Relaxed structures: Hg2AsCl

In Hg2AsCl, every As atom was replaced by P, Sb or Bi. Each began in the structure of Hg2AsCl, and the atoms and the lattice relaxed within its symmetry.

Hg2AsCl (R3m), unstable to distortion according to a learned potential, relaxed in PBE (GPAW):
{"group": "R3m", "cell": {"a": 4.544, "c": 21.702}, "sites": [["As", "3a", 0, 0, 0.366], ["Cl", "3a", 0, 0, 0.8763], ["Hg", "3a", 0, 0, 0.0236], ["Hg", "3a", 0, 0, 0.4841]]}

Hg2PCl (R3m), unstable to distortion according to a learned potential, relaxed in PBE (GPAW):
{"group": "R3m", "cell": {"a": 4.376, "c": 21.864}, "sites": [["Cl", "3a", 0, 0, 0.1239], ["Hg", "3a", 0, 0, 0.5191], ["Hg", "3a", 0, 0, 0.9753], ["P", "3a", 0, 0, 0.6317]]}

Hg2SbCl (R3m), unstable to distortion according to a learned potential, relaxed in PBE (GPAW) (doubtful):
{"group": "R3m", "cell": {"a": 4.804, "c": 21.598}, "sites": [["Cl", "3a", 0, 0, 0.8774], ["Hg", "3a", 0, 0, 0.0195], ["Hg", "3a", 0, 0, 0.4899], ["Sb", "3a", 0, 0, 0.3632]]}

Hg2PCl (R3m), held on the lattice of Hg2AsCl, relaxed in PBE (GPAW):
{"group": "R3m", "cell": {"a": 4.544, "c": 21.702}, "sites": [["Cl", "3a", 0, 0, 0.1259], ["Hg", "3a", 0, 0, 0.5186], ["Hg", "3a", 0, 0, 0.9735], ["P", "3a", 0, 0, 0.6319]]}
